Relaxed structures: NaLuHf2O6

In NaLuHf2O6, every Lu atom was replaced by Sc, La or Er. Each began in the structure of NaLuHf2O6, and the atoms and the lattice relaxed within its symmetry.

NaScHf2O6 (Pmm2), held on the lattice of NaLuHf2O6, relaxed in PBEsol (VASP):
{"group": "Pmm2", "cell": {"a": 3.966, "b": 8.09, "c": 4.162}, "sites": [["Hf", "2g", 0, 0.2545, 0.9168], ["Na", "1d", 0.5, 0.5, 0.3682], ["O", "1a", 0, 0, 0.0316], ["O", "1b", 0, 0.5, 0.9677], ["O", "2g", 0, 0.2402, 0.4455], ["O", "2h", 0.5, 0.2071, 0.973], ["Sc", "1c", 0.5, 0, 0.2417]]}
